Ba3SrZn2As2Sb2 (Pm)

This crystal was modelled from Ba2ZnAsSb (P21/m) by replacing 25% of the Ba by Sr in an ordered pattern.

We optimised the atoms and lattice with plane-wave HSE06 in our DFT code, keeping the symmetry. For comparison we relaxed it with r2SCAN (our DFT code) and the machine-learned potential MACE-MPA-0.

Computing times, on virtual CPUs of a shared AMD EPYC server
Method | k-points | One run
HSE06 (our DFT code) | 3×5×3 | 2 min on 2 CPUs
r2SCAN (our DFT code) | 3×5×3 | 89 s on 1 CPU
HLE17 (VASP) | 3×5×3 | not given
DD-PBE0 (VASP) | 2×3×2 | not given
G0W0@r2SCAN (VASP) | 2×3×2 | not given
evGW@r2SCAN (VASP) | 2×3×1 | not given
MACE-MPA-0 | n/a | under 1 s on 1 CPU
One run is the wall time to compute the 10-atom cell from scratch, at fixed geometry with those k-points, plus any analysis of its bands, orbitals and charges, which differs between methods. One run of DD-PBE0 (VASP) leaves out the run for its permittivity.

Spin-orbit coupling is left out of the properties listed below, though the crystal holds Sb.

The crystal is monoclinic (Pm). Its primitive cell in POSCAR format:
Ba3SrZn2As2Sb2
1.0
7.9593 0 0.0796
0 4.5935 0
-2.8229 0 9.4099
Zn As Sb Sr Ba
2 2 2 1 3
Direct
0.5146 0.75 0.7286
0.4788 0.25 0.2688
0.8238 0.75 0.8254
0.1688 0.25 0.1835
0.666 0.75 0.3041
0.3218 0.25 0.6873
0.2111 0.75 0.399
0.8196 0.25 0.5968
0.2289 0.75 0.966
0.7666 0.25 0.0404

Band gap (eV): HSE06 gives 1.02, r2SCAN gives 0.71
Formation energy (eV/atom): HSE06 gives −1.027, r2SCAN gives −1.079, MACE-MPA-0 gives −0.880
Volume per atom (Å³): HSE06 gives 34.51, r2SCAN gives 34.35, MACE-MPA-0 gives 34.99
Bulk modulus (GPa): MACE-MPA-0 gives 21

In HSE06 the gap is direct. evGW@r2SCAN tends to overestimate gaps. The self-consistent evGW@r2SCAN in the program VASP gives a band gap of 1.10 eV. LDA in the program VASP disagrees on the band gap, giving 0.17 eV. PBEsol in our DFT code disagrees on the band gap, giving 0.28 eV. mBJ in the program VASP has no result, as it failed a test of convergence.

At 0 K, HSE06 finds no imaginary vibration at the zone centre. Its HSE06 energy of mixing from Ba2ZnAsSb and Sr2ZnAsSb in the P21/m structure is +5 meV/atom.